Magnetic moments of Bi2Cr2Mn2O9 (Pbam)

The starting structure is that of Bi2Fe2Al2O9 (Pbam), with Al replaced by Cr, and Fe replaced by Mn.

Method
VASP relaxed the atoms and the lattice in PBE+U, with PBE PAW potentials (O, Cr_pv, Mn_pv, Bi), a 520 eV cutoff, Gaussian smearing of 0.05 eV, U = 3.7 eV on Cr d, U = 3.9 eV on Mn d and 3×3×4 k-points along the computed cell's own vectors. r2SCAN was run once at that geometry, with no U, from the same starting spins. Its potential for Cr has the 3p shell in the core. The spins are collinear and spin–orbit coupling is left out, so no moment has an orbital part. An atom's moment is the part within a sphere round it, so the atoms' moments needn't add up to the cell's. In a test, such moments on V to Ni lay typically 0.2 to 0.4 μB from measured ordered moments. In a test, a search of spin orders like the one below ended with antiparallel spins for three in four known antiferromagnets, and with parallel ones for seven in eight ferromagnets.

Computing times, on virtual CPUs of a shared server
Method | k-points | Work | Runs | Total CPU time
PBE+U (VASP) | 3×3×4 | 1 cell of 30 atoms, relaxed | 6 | 5.4 h
r2SCAN (VASP) | 3×3×4 | 1 cell of 30 atoms, fixed geometry | 1 | 97 min
A total includes any relaxation, mostly from another method's geometry, and further runs for band edges, spin states, other properties or references, whose cells and meshes can differ.

The PBE+U formation energy is against the pure elements, each relaxed by the same method but with no U on Cr or Mn. It includes the fitted corrections of Wang et al. (2021) that the Materials Project uses: −0.687 eV for each O, −1.999 eV for each Cr and −1.668 eV for each Mn. In a test on known compounds, such values lay typically 0.05 eV per atom from measured enthalpies, and over 0.18 in one case of ten. It doesn't show whether the crystal is stable against other compounds.

Structure
The crystal is orthorhombic, Pbam (No. 55), with a = 8.299 Å, b = 8.761 Å, c = 6.219 Å. These and the sites are of the conventional cell, and the computed one has 30 atoms.

Element | Site | Position | Spin moment in PBE+U (μB) | Spin moment in r2SCAN (μB)
O | 8i | 0.3821, 0.2264, 0.2549 | −0.02 | 0.01
O | 4g | 0.1664, 0.4516, 0 | 0.03 | 0.05
O | 2b | 0, 0, 1/2 | −0.05 | −0.04
O | 4h | 0.1550, 0.4124, 1/2 | −0.06 | −0.02
Cr | 4h | 0.3547, 0.3458, 1/2 | 2.26 | 2.23
Mn | 4f | 0, 1/2, 0.2556 | 4.52 | 4.36
Bi | 4g | 0.1999, 0.2026, 0 | 0.04 | 0.05

Results
Net spin moment of the 30-atom cell: PBE+U gives 28.00 μB, r2SCAN gives 28.00 μB
Formation energy: PBE+U gives −1.856 eV/atom
Volume: PBE+U gives 15.07 Å³ per atom

In PBE+U the state given has parallel spins, and a gap at the computed k-points. Its spins started with sizes of 4 μB on Cr and 5 μB on Mn. The crystal was first relaxed from a start with parallel spins, and two other patterns of signs were then tried at that geometry. The first state is the one given. The nearest other had antiparallel spins that don't cancel, with a net moment of 24.00 μB for this cell, and lay 5 meV per atom of Cr or Mn above it. So small a difference leaves the true order open. The relaxation kept the symmetry of the atoms and their starting spins. Any distortions of under 0.02 Å were then averaged out.